Relaxed structures: Ga2Se2Te

In Ga2Se2Te, every Ga atom was replaced by Al or Sb. Each began in the structure of Ga2Se2Te, and the atoms and the lattice relaxed within its symmetry.

Ga2Se2Te (R3m), unstable to distortion according to a learned potential, relaxed in PBE+D3(BJ) (VASP):
{"group": "R3m", "cell": {"a": 3.755, "c": 28.293}, "sites": [["Ga", "3a", 0, 0, 0.3917], ["Ga", "3a", 0, 0, 0.6041], ["Se", "3a", 0, 0, 0.7691], ["Se", "3a", 0, 0, 0.9944], ["Te", "3a", 0, 0, 0.2116]]}

Sb2Se2Te (R3m), relaxed in PBE+D3(BJ) (VASP):
{"group": "R3m", "cell": {"a": 4.106, "c": 28.642}, "sites": [["Sb", "3a", 0, 0, 0.3925], ["Sb", "3a", 0, 0, 0.599], ["Se", "3a", 0, 0, 0.7793], ["Se", "3a", 0, 0, 0.9968], ["Te", "3a", 0, 0, 0.2034]]}

Sb2Se2Te (R3m), held on the lattice of Ga2Se2Te, relaxed in PBE+D3(BJ) (VASP):
{"group": "R3m", "cell": {"a": 3.755, "c": 28.292}, "sites": [["Sb", "3a", 0, 0, 0.4035], ["Sb", "3a", 0, 0, 0.6059], ["Se", "3a", 0, 0, 0.0029], ["Se", "3a", 0, 0, 0.2136], ["Te", "3a", 0, 0, 0.8032]]}
